Relaxed structures: CoCuSn2

Films of CoCuSn2 with (11-20) faces were cut to different thicknesses. Each has the bulk's composition, and bare surfaces. The in-plane lattice was held at the bulk's, and all atoms relaxed.

The (11-20) surface of CoCuSn2 (P-3m1), 4.0 Å film, spin-polarized, relaxed in PBEsol (VASP):
8
Lattice="5.0526 0 0 0 6.884 0 0 0 14.9872" pbc="T T F"
Sn 3.955 1.717 6.084
Sn 1.097 5.167 6.084
Co 0 0 7.498
Cu 2.526 0 7.499
Co 0 3.442 7.489
Cu 2.526 3.442 7.489
Sn 1.097 1.725 8.903
Sn 3.955 5.159 8.903

The (11-20) surface of CoCuSn2 (P-3m1), 6.0 Å film, relaxed in PBEsol (VASP):
12
Lattice="5.0526 0 0 0 6.884 0 0 0 16.9744" pbc="T T F"
Sn 3.868 1.197 6.549
Sn 1.185 5.687 6.549
Co 0 3.442 6.557
Cu 2.526 3.442 6.56
Co 0 0 8.487
Cu 2.526 0 8.487
Sn 1.107 2.29 8.487
Sn 3.945 4.594 8.487
Sn 3.868 1.197 10.425
Co 0 3.442 10.417
Cu 2.526 3.442 10.414
Sn 1.185 5.687 10.425

The (11-20) surface of CoCuSn2 (P-3m1), 7.9 Å film, relaxed in PBEsol (VASP):
16
Lattice="5.0526 0 0 0 6.884 0 0 0 18.9616" pbc="T T F"
Sn 3.865 1.216 6.502
Sn 1.187 5.668 6.502
Co 0 3.442 6.593
Cu 2.526 3.442 6.56
Co 0 0 8.377
Cu 2.526 0 8.464
Sn 1.124 2.306 8.526
Sn 3.929 4.578 8.526
Sn 3.929 1.136 10.436
Sn 1.124 5.748 10.436
Cu 2.526 3.442 10.498
Co 0 3.442 10.585
Co 0 0 12.369
Cu 2.526 0 12.402
Sn 1.187 2.226 12.459
Sn 3.865 4.658 12.459
